Crystal record: LuScO2BrCl (Pmm2)

This crystal was modelled from LuScS2Br2 (Pmm2) by replacing 50% of the Br by Cl in an ordered pattern, then replacing S by O.

Our DFT code relaxed the cell in r2SCAN+D3(BJ), with our DFT code's soft PAW datasets, plane waves to 500 eV, Gaussian smearing of 0.02 eV. A copy was also relaxed with the hybrid HSE06+D3 (VASP) and rVV10 (our DFT code).

Computing times, on virtual CPUs of a shared AMD EPYC server
Method | k-points | One run
r2SCAN+D3(BJ) (our DFT code) | 7×5×4 | 42 s on 1 CPU
r2SCAN+D3(BJ) (VASP) | 7×5×4 | not given
rVV10 (our DFT code) | 7×5×4 | 24 s on 1 CPU
r2SCAN (VASP) | 7×5×4 | not given
HSE06+D3 (VASP) | 5×4×3 | not given
DD-RSH-CAM (VASP) | 4×3×2 | not given
One run is the wall time to compute the 6-atom cell from scratch, at fixed geometry with those k-points, plus any analysis of its bands, orbitals and charges, which differs between methods. One run of DD-RSH-CAM (VASP) leaves out the run for its permittivity. Semilocal runs correct the energies, forces and stresses of HSE06+D3 (VASP) for a coarse k-mesh, and a single run's time leaves them out.

The cell's proportions changed by 42% as it relaxed. The formation energy's elemental references include the Br2 molecule. HSE06+D3 (VASP): In tests on layered crystals, this functional mostly had a layer's own lattice within 1%, but put the layers 2 to 3% too far apart. The HSE06+D3 k-mesh is coarse, which can put its gap about 0.05 eV off.

data_LuScO2BrCl
_symmetry_space_group_name_H-M 'Pmm2'
_symmetry_Int_Tables_number 25
_cell_length_a 3.589
_cell_length_b 4.012
_cell_length_c 8.506
_cell_angle_alpha 90
_cell_angle_beta 90
_cell_angle_gamma 90
loop_
_atom_site_label
_atom_site_fract_x
_atom_site_fract_y
_atom_site_fract_z
O1 0 0.5 0.1
O2 0.5 0 0.1657
Sc1 0.5 0.5 0.2405
Cl1 0 0.5 0.4504
Br1 0.5 0 0.7685
Lu1 0 0 0.0103

Property | r2SCAN+D3(BJ) | HSE06+D3 | rVV10
Band gap (eV) | 4.04 | 5.14 | 3.44
Formation energy (eV/atom) | −3.261 | n/a | −3.091
Volume per atom (Å³) | 20.41 | 21.23 | 20.74
Bulk modulus (GPa) | n/a | n/a | 38

In r2SCAN+D3(BJ) the gap is direct; the valence edge is mainly Br p; the conduction edge is mainly Sc d. The hybrid DD-RSH-CAM in the program VASP disagrees on the band gap, giving 6.95 eV. TASK in the program GPAW has no result, as it didn't converge within the allowed steps.

At 0 K, r2SCAN+D3(BJ) finds no imaginary vibration at the zone centre, though the machine-learned potential SevenNet-l3i5+D3(BJ) finds it unstable, with imaginary vibration in a supercell of 24 atoms (down to 32i cm⁻¹).